Computed properties of Al2NbB4 (Immm)

This crystal was derived from Ti2NbB4 (Immm) by replacing Ti by Al.

VASP relaxed the cell in r2SCAN, with PBE PAW potentials (B, Al, Nb_sv), a 520 eV cutoff, Gaussian smearing of 0.1 eV. A copy was also relaxed with PBEsol (VASP), the machine-learned potential PET-MAD-S 1.6 and LDA (GPAW).

Computing times, on virtual CPUs of a shared AMD EPYC server
Method | k-points | One run
r2SCAN (VASP) | 12×12×12 | not given
PBEsol (VASP) | 12×12×12 | not given
LDA (GPAW) | 12×12×12 | 3.8 min on 8 CPUs
PET-MAD-S 1.6 | n/a | under 1 s on 1 CPU
PBEsol+DMFT (w2dynamics) | 12×12×12 | not given
One run is the wall time to compute the 7-atom cell from scratch, at fixed geometry with those k-points, plus any analysis of its bands, orbitals and charges, which differs between methods. DMFT's k-points and times are for primitive cells, which can have fewer atoms, and one run covers its bands and all the iterations of its loop.

Optical values are for the mean permittivity over polarisations, from direct transitions, broadened by 0.1 eV or more, and lack excitons, local fields and phonons. They have a k-mesh of their own (18×18×18), which can leave them a few per cent off. Free electrons have Gaussian fillings of 0.2 eV here, and an assumed damping of 0.1 eV. In tests on known metals, the reflectance of orange or red light was typically 5 points off, but up to 30 in coloured ones such as copper and gold. In tests on known crystals, the index and extinction at 193 nm were typically 0.1 off, and at times 0.6. The density of states is a broadened average over interpolated bands, and can be 20% or more from the value at the Fermi level itself.

{"space_group": "Immm (No. 71)", "abc_angstrom": [3.053, 3.45, 12.734], "angles": [90, 90, 90], "sites": [["B", "4i", 0, 0, 0.3564], ["B", "4j", 0, 0.5, 0.0698], ["Al", "4i", 0, 0, 0.1841], ["Nb", "2b", 0.5, 0, 0]]}

Formation energy (eV/atom): r2SCAN gives −0.263, PBEsol gives −0.277, PET-MAD-S 1.6 gives −0.289, LDA gives −0.279
Volume per atom (Å³): r2SCAN gives 9.58, PBEsol gives 9.51, PET-MAD-S 1.6 gives 9.32, LDA gives 9.29
Reflectance at 589 nm (%): r2SCAN gives 48.4, PBEsol gives 48.6
Refractive index at 589 nm: r2SCAN gives 3.05, PBEsol gives 3.16
Extinction coefficient at 193 nm: r2SCAN gives 2.59, PBEsol gives 2.86
Bulk modulus (GPa): PET-MAD-S 1.6 gives 202
Density of states at E_F (states/eV per atom): r2SCAN gives 0.21, PBEsol gives 0.23, LDA gives 0.23

It has no band gap in r2SCAN, and the states at the Fermi level are mainly Nb d and B p. Dynamical mean-field theory (PBEsol+DMFT in w2dynamics; U = 3 eV and J = 0.48 eV on Nb d) describes the paramagnet at 600 K. Such results depend on U and J. The paramagnet is a Fermi liquid. It has a mass enhancement of 1.1 and no large unscreened d moment.

At 0 K, PET-MAD-S 1.6 finds no imaginary vibration in a supercell of 28 atoms.